Relaxed structures: Au2Ag2Ga

The crystal structure of Au2Ag2Ga was changed from C2/c to P4/mbm or Cmcm. The composition was held, and the atoms and the lattice relaxed within each structure's symmetry.

Au2Ag2Ga (C2/c), relaxed in PBEsol (Quantum ESPRESSO):
{"group": "C2/c", "cell": {"a": 9.758, "b": 5.102, "c": 7.234, "beta": 113.04}, "sites": [["Ag", "8f", 0.103, 0.146, 0.452], ["Au", "8f", 0.1879, 0.3533, 0.1445], ["Ga", "4e", 0, 0.344, 0.75]]}

Au2Ag2Ga (C2/c), relaxed in SG4 (VASP):
{"group": "C2/c", "cell": {"a": 9.715, "b": 5.094, "c": 7.256, "beta": 113.04}, "sites": [["Ag", "8f", 0.1021, 0.1488, 0.4516], ["Au", "8f", 0.19, 0.3511, 0.1451], ["Ga", "4e", 0, 0.3446, 0.75]]}

Au2Ag2Ga (P4/mbm), unstable to distortion according to a learned potential, relaxed in PBEsol (Quantum ESPRESSO):
{"group": "P4/mbm", "cell": {"a": 6.711, "c": 3.979}, "sites": [["Ag", "4g", 0.1538, 0.6538, 0], ["Au", "4h", 0.1478, 0.3522, 0.5], ["Ga", "2b", 0, 0, 0.5]]}

Au2Ag2Ga (P4/mbm), unstable to distortion according to a learned potential, relaxed in SG4 (VASP):
{"group": "P4/mbm", "cell": {"a": 6.705, "c": 3.978}, "sites": [["Ag", "4g", 0.1545, 0.6545, 0], ["Au", "4h", 0.1472, 0.3528, 0.5], ["Ga", "2b", 0, 0, 0.5]]}

Au2Ag2Ga (Cmcm), unstable to distortion according to a learned potential, relaxed in PBEsol (Quantum ESPRESSO):
{"group": "Cmcm", "cell": {"a": 4.655, "b": 13.383, "c": 5.519}, "sites": [["Ag", "4a", 0, 0, 0], ["Ag", "4c", 0, 0.1967, 0.75], ["Au", "4c", 0, 0.1907, 0.25], ["Au", "4c", 0, 0.4126, 0.25], ["Ga", "4c", 0, 0.3963, 0.75]]}

Au2Ag2Ga (Cmcm), unstable to distortion according to a learned potential, relaxed in SG4 (VASP):
{"group": "Cmcm", "cell": {"a": 4.652, "b": 13.389, "c": 5.505}, "sites": [["Ag", "4a", 0, 0, 0], ["Ag", "4c", 0, 0.1974, 0.75], ["Au", "4c", 0, 0.1905, 0.25], ["Au", "4c", 0, 0.4115, 0.25], ["Ga", "4c", 0, 0.3974, 0.75]]}
